Relaxed structures: Ga6PAs3Sb2

In Ga6PAs3Sb2, one Ga atom in 24 (next to 2 As, 1 P and 1 Sb) was replaced by Si, Cd or In. All runs used one cell of 48 atoms, in which the atoms and the lattice relaxed.

Ga6PAs3Sb2 (C2), relaxed in r2SCAN:
{"group": "C2", "cell": {"a": 5.786, "b": 17.346, "c": 5.785, "beta": 90.03}, "sites": [["As", "2b", 0, 0.1618, 0.5], ["As", "2b", 0, 0.5, 0.5], ["As", "2b", 0, 0.8381, 0.5], ["Ga", "4c", 0.236, 0.9223, 0.752], ["Ga", "4c", 0.236, 0.0778, 0.248], ["Ga", "4c", 0.25, 0.25, 0.7216], ["P", "2a", 0, 0.9999, 0], ["Sb", "2a", 0, 0.3337, 0], ["Sb", "2a", 0, 0.6662, 0]]}

Ga6PAs3Sb2 (C2), relaxed in PBEsol:
{"group": "C2", "cell": {"a": 5.77, "b": 17.304, "c": 5.77, "beta": 90.05}, "sites": [["As", "2b", 0, 0.1615, 0.5], ["As", "2b", 0, 0.4999, 0.5], ["As", "2b", 0, 0.8383, 0.5], ["Ga", "4c", 0.2361, 0.9224, 0.7525], ["Ga", "4c", 0.2361, 0.0777, 0.2475], ["Ga", "4c", 0.2499, 0.2501, 0.7205], ["P", "2a", 0, 0.9999, 0], ["Sb", "2a", 0, 0.3334, 0], ["Sb", "2a", 0, 0.6665, 0]]}

Ga6PAs3Sb2 (C2), relaxed in HSE06:
{"group": "C2", "cell": {"a": 5.803, "b": 17.377, "c": 5.798, "beta": 90.01}, "sites": [["As", "2b", 0, 0.1619, 0.5], ["As", "2b", 0, 0.5, 0.5], ["As", "2b", 0, 0.838, 0.5], ["Ga", "4c", 0.2361, 0.0778, 0.2481], ["Ga", "4c", 0.2362, 0.9222, 0.7519], ["Ga", "4c", 0.25, 0.75, 0.2779], ["P", "2a", 0, 0, 0], ["Sb", "2a", 0, 0.3338, 0], ["Sb", "2a", 0, 0.6662, 0]]}

Si substituting for Ga (next to 2 As, 1 P and 1 Sb) in Ga6PAs3Sb2 (C2), 1 in 24, relaxed in r2SCAN:
48
Lattice="2.9105 -8.6847 5.7929 2.8914 8.6795 5.7946 -11.5966 0.0128 -0.0036" pbc="T T T"
P -11.589 0.02 0.009
Ga -1.354 -1.351 1.436
Ga -7.124 -1.338 1.44
Ga -4.434 1.317 1.448
Ga -10.227 1.384 1.436
As -5.787 -2.818 2.888
As 0.015 -2.808 2.889
As -8.653 0.032 2.921
As -2.887 -0.008 2.893
As -5.83 2.787 2.927
As -0.006 2.81 2.896
Ga 1.451 4.348 4.144
Ga -7.239 -4.338 4.177
Ga -1.446 -4.325 4.183
Ga -4.361 4.353 4.221
Ga -4.433 -1.346 4.332
Si -7.167 1.358 4.347
Ga 1.373 -1.357 4.379
Ga -1.366 1.342 4.356
P -5.84 0.05 5.736
Sb -5.776 -5.798 5.774
Sb -0.019 -5.791 5.812
Sb -2.909 -2.876 5.803
Sb 2.901 -2.905 5.797
P -0.002 -0.004 5.795
Sb -8.679 2.883 5.763
Sb -2.893 2.886 5.793
Sb -5.813 5.837 5.806
Sb 0.015 5.784 5.792
Ga -7.195 -1.325 7.219
Ga -1.369 -1.348 7.237
Ga 1.375 1.322 7.231
Ga -4.445 1.378 7.229
Ga -4.37 -4.337 7.408
Ga 1.444 -4.348 7.416
Ga -7.227 4.348 7.41
Ga -1.437 4.335 7.403
As -5.792 -2.771 8.669
As -0.012 -2.82 8.691
As -2.908 0.011 8.67
As 2.9 -0.002 8.697
As -5.81 2.814 8.702
As 0.024 2.815 8.674
Ga 1.376 -1.373 10.146
Ga -4.428 -1.321 10.143
Ga -1.351 1.344 10.126
Ga 4.418 1.345 10.176
P 0.014 -0.007 11.573

Si substituting for Ga (next to 2 As, 1 P and 1 Sb) in Ga6PAs3Sb2 (C2), 1 in 24, relaxed in PBEsol:
48
Lattice="2.9035 -8.665 5.7783 2.8828 8.6601 5.7813 -11.5634 0.0139 -0.0047" pbc="T T T"
P -11.555 0.022 0.01
Ga -7.102 -1.333 1.432
Ga -1.35 -1.347 1.429
Ga -4.422 1.312 1.443
Ga -10.194 1.38 1.43
As -5.77 -2.808 2.88
As 0.017 -2.796 2.881
As -8.627 0.031 2.913
As -2.878 -0.009 2.886
As -5.81 2.779 2.917
As -0.006 2.799 2.889
Ga 1.448 4.34 4.125
Ga -7.218 -4.329 4.16
Ga -1.442 -4.312 4.167
Ga -4.351 4.344 4.207
Ga -4.421 -1.34 4.325
Ga -1.362 1.336 4.349
Si -7.149 1.358 4.338
Ga 1.373 -1.353 4.371
P -5.824 0.051 5.721
Sb -8.656 2.886 5.748
Sb -5.756 -5.78 5.756
Sb -0.021 -5.771 5.799
Sb -2.901 -2.873 5.79
Sb 2.894 -2.906 5.783
P 0 -0.004 5.78
Sb -2.884 2.885 5.779
Sb -5.798 5.823 5.793
Sb 0.017 5.766 5.778
Ga -7.175 -1.318 7.195
Ga -1.364 -1.343 7.216
Ga 1.373 1.317 7.21
Ga -4.434 1.374 7.206
Ga -4.356 -4.329 7.397
Ga 1.44 -4.339 7.405
Ga -7.207 4.339 7.398
Ga -1.433 4.325 7.392
As -5.773 -2.755 8.645
As -2.9 0.013 8.646
As -0.012 -2.809 8.67
As 2.893 -0.002 8.678
As -5.795 2.803 8.683
As 0.027 2.806 8.652
Ga 1.374 -1.371 10.124
Ga -4.415 -1.314 10.12
Ga -1.345 1.34 10.101
Ga 4.404 1.341 10.159
P 0.016 -0.006 11.542

Si substituting for Ga (next to 2 As, 1 P and 1 Sb) in Ga6PAs3Sb2 (C2), 1 in 24, relaxed in HSE06:
48
Lattice="2.9102 -8.6835 5.8004 2.9213 8.6913 5.8065 -11.6321 -0.0074 -0.0154" pbc="T T T"
P 0.002 0.007 0.009
Ga -7.152 -1.35 1.434
Ga -1.362 -1.355 1.435
Ga -4.444 1.314 1.448
Ga -10.258 1.358 1.423
As -5.805 -2.828 2.886
As 0.008 -2.814 2.893
As -8.678 0.021 2.922
As -2.893 -0.011 2.898
As -5.838 2.781 2.936
As 0.002 2.81 2.899
Ga -7.262 -4.352 4.176
Ga -1.46 -4.332 4.184
Ga 1.471 4.347 4.15
Ga -4.361 4.356 4.22
Ga -4.446 -1.351 4.333
Si -7.174 1.345 4.343
Ga 1.374 -1.356 4.374
Ga -1.366 1.344 4.359
P -5.851 0.051 5.741
Sb -5.798 -5.814 5.776
Sb -0.025 -5.788 5.821
Sb -2.918 -2.882 5.811
Sb 2.909 -2.896 5.803
P 0.003 -0.005 5.799
Sb -8.682 2.866 5.759
Sb -2.895 2.888 5.799
Sb -5.814 5.833 5.811
Sb 0.035 5.785 5.801
Ga -7.216 -1.332 7.215
Ga -1.367 -1.349 7.244
Ga 1.391 1.325 7.232
Ga -4.448 1.372 7.235
Ga -4.385 -4.35 7.41
Ga 1.451 -4.344 7.421
Ga -7.233 4.34 7.409
Ga -1.428 4.335 7.407
As -5.809 -2.781 8.672
As -0.001 -2.815 8.703
As -2.906 0.007 8.683
As 2.918 0.01 8.713
As -5.812 2.812 8.711
As 0.036 2.814 8.684
Ga -4.436 -1.33 10.147
Ga -1.339 1.34 10.137
Ga 1.393 -1.368 10.158
Ga 4.442 1.361 10.19
P 0.029 -0.005 11.592

Cd substituting for Ga (next to 2 As, 1 P and 1 Sb) in Ga6PAs3Sb2 (C2), 1 in 24, relaxed in r2SCAN:
48
Lattice="2.9074 -8.6956 5.8153 2.9123 8.6773 5.7855 -11.6143 -0.0033 -0.0126" pbc="T T T"
P -5.813 0.015 0.019
Ga -7.207 -1.357 1.431
Ga -1.377 -1.352 1.439
Ga -10.283 1.323 1.4
Ga -4.415 1.385 1.417
As -8.819 -0.053 2.816
As -5.744 2.887 2.828
As -5.819 -2.802 2.906
As -0.021 -2.834 2.899
As -2.909 0.013 2.892
As -0.004 2.818 2.89
Ga -4.315 4.354 4.129
Ga -1.446 -4.379 4.181
Ga -7.257 -4.349 4.192
Ga 1.445 4.326 4.211
Ga 1.348 -1.363 4.338
Cd -7.133 1.28 4.338
Ga -4.409 -1.362 4.371
Ga -1.366 1.351 4.353
Sb -5.82 -5.804 5.823
Sb 0.041 -5.808 5.78
Sb -8.702 -2.869 5.784
Sb -2.873 -2.9 5.778
P -0.002 -0.002 5.792
Sb -2.911 2.88 5.785
Sb 2.859 2.901 5.841
Sb -5.793 5.763 5.764
Sb -0.022 5.806 5.793
P -5.709 -0.091 5.903
Ga -1.359 -1.359 7.237
Ga 1.357 1.351 7.247
Ga -7.138 -1.393 7.265
Ga -4.386 1.308 7.261
Ga -4.326 -4.338 7.396
Ga 1.472 -4.338 7.407
Ga -7.253 4.323 7.39
Ga -1.459 4.333 7.408
As -5.8 -2.866 8.724
As 0.039 -2.794 8.695
As -2.869 -0.023 8.727
As 2.911 -0.009 8.688
As -5.78 2.8 8.672
As -0.028 2.792 8.713
Ga 4.456 1.332 10.119
Ga -4.425 -1.386 10.157
Ga 1.383 -1.331 10.167
Ga -1.372 1.331 10.189
P 5.791 -0.024 11.569

Cd substituting for Ga (next to 2 As, 1 P and 1 Sb) in Ga6PAs3Sb2 (C2), 1 in 24, relaxed in PBEsol:
48
Lattice="2.9 -8.6715 5.7974 2.9037 8.6555 5.7715 -11.5794 -0.0025 -0.0139" pbc="T T T"
P -5.796 0.015 0.02
Ga -7.187 -1.352 1.422
Ga -1.373 -1.347 1.432
Ga -10.252 1.318 1.393
Ga -4.403 1.38 1.41
As -8.783 -0.045 2.813
As -5.735 2.867 2.827
As -5.801 -2.788 2.896
As -0.019 -2.819 2.892
As -2.9 0.013 2.883
As -0.003 2.807 2.882
Ga -4.303 4.342 4.11
Ga -1.44 -4.369 4.16
Ga -7.235 -4.336 4.172
Ga 1.441 4.313 4.197
Ga 1.344 -1.355 4.33
Cd -7.114 1.274 4.332
Ga -1.363 1.346 4.343
Ga -4.395 -1.356 4.359
Sb -5.773 5.744 5.747
Sb -5.803 -5.781 5.806
Sb 0.043 -5.787 5.763
Sb -8.675 -2.862 5.765
Sb -2.862 -2.897 5.761
P -0.001 0.001 5.777
Sb -2.902 2.88 5.767
Sb 2.859 2.894 5.821
Sb -0.021 5.787 5.777
P -5.696 -0.084 5.878
Ga -7.117 -1.385 7.241
Ga -1.355 -1.353 7.213
Ga -4.371 1.306 7.236
Ga 1.354 1.348 7.224
Ga -4.313 -4.325 7.381
Ga 1.469 -4.325 7.391
Ga -7.232 4.315 7.375
Ga -1.455 4.323 7.393
As -5.761 2.792 8.645
As -5.781 -2.851 8.699
As 0.041 -2.779 8.671
As -2.86 -0.021 8.702
As 2.902 -0.006 8.662
As -0.028 2.781 8.689
Ga -4.409 -1.379 10.132
Ga 1.381 -1.323 10.142
Ga 4.445 1.328 10.093
Ga -1.368 1.329 10.166
P 5.776 -0.022 11.538

Cd substituting for Ga (next to 2 As, 1 P and 1 Sb) in Ga6PAs3Sb2 (C2), 1 in 24, relaxed in HSE06:
48
Lattice="2.9144 -8.7115 5.8295 2.9249 8.7007 5.8081 -11.6392 -0.007 -0.0197" pbc="T T T"
P -5.824 0.009 0.015
Ga -7.225 -1.367 1.428
Ga -1.382 -1.355 1.442
Ga -10.3 1.32 1.396
Ga -4.426 1.382 1.419
As -8.831 -0.056 2.819
As -5.754 2.895 2.832
As -5.828 -2.81 2.911
As -0.021 -2.834 2.912
As -2.913 0.013 2.901
As 0.002 2.824 2.897
Ga -4.324 4.361 4.144
Ga -7.271 -4.359 4.198
Ga -1.45 -4.387 4.192
Ga 1.453 4.336 4.222
Cd -7.153 1.287 4.345
Ga -4.42 -1.362 4.38
Ga 1.354 -1.364 4.352
Ga -1.367 1.357 4.365
Sb -5.829 -5.817 5.831
Sb 0.039 -5.817 5.798
Sb -8.717 -2.876 5.795
Sb -2.876 -2.9 5.793
P 0.003 0.001 5.81
Sb -2.912 2.889 5.804
Sb -5.8 5.777 5.779
Sb -0.012 5.821 5.813
P -5.721 -0.084 5.916
Sb 2.869 2.92 5.866
Ga -7.15 -1.395 7.278
Ga -1.357 -1.36 7.258
Ga -4.392 1.314 7.28
Ga 1.368 1.353 7.268
Ga -4.334 -4.347 7.407
Ga 1.478 -4.346 7.425
Ga -7.266 4.338 7.412
Ga -1.457 4.345 7.426
As -5.807 -2.869 8.742
As 0.044 -2.8 8.72
As 2.923 -0.004 8.715
As -5.787 2.813 8.696
As -0.017 2.806 8.737
As -2.869 -0.019 8.751
Ga -4.428 -1.386 10.183
Ga 1.394 -1.334 10.194
Ga -1.365 1.338 10.215
Ga 4.47 1.342 10.153
P 5.81 -0.017 11.606

In substituting for Ga (next to 2 As, 1 P and 1 Sb) in Ga6PAs3Sb2 (C2), 1 in 24, relaxed in r2SCAN:
48
Lattice="2.9058 -8.7011 5.8081 2.9041 8.6961 5.8014 -11.6097 0.0011 -0.0051" pbc="T T T"
P -5.809 0.008 0.006
Ga -7.18 -1.379 1.415
Ga -1.375 -1.355 1.438
Ga -10.274 1.348 1.41
Ga -4.405 1.358 1.406
As -8.796 -0.074 2.819
As -5.729 2.892 2.812
As -5.807 -2.811 2.905
As -0.016 -2.82 2.911
As -2.9 0.009 2.896
As -0.004 2.818 2.899
Ga -1.447 -4.374 4.186
Ga -7.253 -4.349 4.192
Ga -4.319 4.365 4.167
Ga 1.424 4.358 4.2
Ga -4.403 -1.37 4.359
Ga 1.34 -1.37 4.37
In -7.178 1.347 4.357
Ga -1.369 1.356 4.362
Sb -5.814 -5.806 5.815
Sb 0.033 -5.81 5.784
Sb -8.701 -2.88 5.796
Sb -2.876 -2.895 5.789
P -0.004 0.006 5.806
Sb -2.902 2.891 5.799
Sb -5.801 5.784 5.779
Sb -0.022 5.822 5.805
P -5.718 -0.077 5.889
Sb 2.825 2.96 5.886
Ga -1.364 -1.354 7.246
Ga -7.161 -1.384 7.271
Ga -4.394 1.342 7.269
Ga 1.346 1.347 7.269
Ga -4.348 -4.326 7.392
Ga 1.463 -4.346 7.414
Ga -1.457 4.347 7.418
Ga -7.245 4.366 7.435
As -5.8 -2.839 8.726
As 0.027 -2.799 8.701
As -2.882 -0.009 8.727
As 2.907 -0.001 8.702
As -5.788 2.816 8.695
As -0.024 2.809 8.723
Ga 4.449 1.346 10.144
Ga -4.429 -1.364 10.17
Ga 1.373 -1.336 10.17
Ga -1.376 1.349 10.191
P 5.793 -0.01 11.59

In substituting for Ga (next to 2 As, 1 P and 1 Sb) in Ga6PAs3Sb2 (C2), 1 in 24, relaxed in PBEsol:
48
Lattice="2.8984 -8.6782 5.7916 2.8958 8.6733 5.7856 -11.5749 0.0018 -0.0067" pbc="T T T"
P -5.793 0.008 0.006
Ga -7.158 -1.375 1.407
Ga -1.37 -1.351 1.43
Ga -10.243 1.344 1.402
Ga -4.391 1.352 1.398
As -8.769 -0.074 2.811
As -5.713 2.879 2.803
As -5.789 -2.798 2.896
As -0.015 -2.807 2.903
As -2.89 0.01 2.887
As -0.004 2.806 2.891
Ga -4.305 4.353 4.148
Ga -1.441 -4.365 4.166
Ga -7.23 -4.337 4.172
Ga 1.42 4.346 4.181
Ga -4.389 -1.364 4.348
In -7.158 1.344 4.347
Ga 1.337 -1.365 4.363
Ga -1.365 1.351 4.353
Sb -5.796 -5.785 5.798
Sb 0.036 -5.79 5.767
Sb -8.674 -2.877 5.778
Sb -2.865 -2.892 5.771
P -0.004 0.006 5.79
Sb -2.892 2.889 5.781
Sb -5.782 5.765 5.761
Sb -0.021 5.802 5.788
P -5.702 -0.075 5.87
Sb 2.817 2.958 5.871
Ga -7.14 -1.379 7.246
Ga -1.36 -1.349 7.222
Ga -4.38 1.338 7.244
Ga 1.343 1.341 7.246
Ga -4.335 -4.313 7.375
Ga 1.46 -4.334 7.399
Ga -1.452 4.335 7.403
Ga -7.22 4.356 7.42
As -5.781 -2.826 8.701
As 0.028 -2.785 8.675
As -2.872 -0.008 8.702
As 2.899 0 8.678
As -5.769 2.805 8.669
As -0.023 2.797 8.698
Ga -4.413 -1.358 10.144
Ga 1.371 -1.33 10.146
Ga 4.437 1.341 10.118
Ga -1.371 1.345 10.166
P 5.777 -0.01 11.558

In substituting for Ga (next to 2 As, 1 P and 1 Sb) in Ga6PAs3Sb2 (C2), 1 in 24, relaxed in HSE06:
48
Lattice="2.9114 -8.7159 5.8198 2.9105 8.7113 5.8133 -11.6402 0.0006 -0.0018" pbc="T T T"
P -5.824 0.006 0.007
Ga -7.2 -1.38 1.422
Ga -1.379 -1.357 1.442
Ga -10.298 1.351 1.418
Ga -4.417 1.361 1.412
As -8.815 -0.072 2.832
As -5.748 2.894 2.824
As -5.823 -2.819 2.913
As -0.016 -2.827 2.918
As -2.908 0.008 2.903
As -0.004 2.822 2.906
Ga -7.274 -4.356 4.205
Ga -1.453 -4.38 4.198
Ga -4.333 4.373 4.181
Ga 1.428 4.367 4.21
Ga -4.417 -1.371 4.37
Ga 1.345 -1.371 4.378
In -7.199 1.353 4.369
Ga -1.375 1.36 4.372
Sb -5.831 -5.817 5.828
Sb 0.029 -5.821 5.797
Sb -8.726 -2.887 5.812
Sb -2.886 -2.899 5.803
P -0.005 0.004 5.819
Sb -2.911 2.894 5.812
Sb -5.818 5.795 5.794
Sb -0.022 5.831 5.817
P -5.74 -0.075 5.899
Sb 2.833 2.962 5.895
Ga -7.183 -1.385 7.288
Ga -1.37 -1.356 7.262
Ga -4.409 1.346 7.285
Ga 1.349 1.351 7.284
Ga 1.464 -4.353 7.427
Ga -4.362 -4.334 7.407
Ga -7.266 4.373 7.45
Ga -1.462 4.355 7.432
As -5.818 -2.846 8.745
As 0.023 -2.808 8.72
As -2.892 -0.009 8.746
As 2.912 -0.001 8.72
As -5.806 2.821 8.716
As -0.025 2.814 8.741
Ga -4.443 -1.366 10.193
Ga 1.375 -1.339 10.191
Ga -1.383 1.353 10.212
Ga 4.456 1.351 10.166
P 5.806 -0.011 11.614
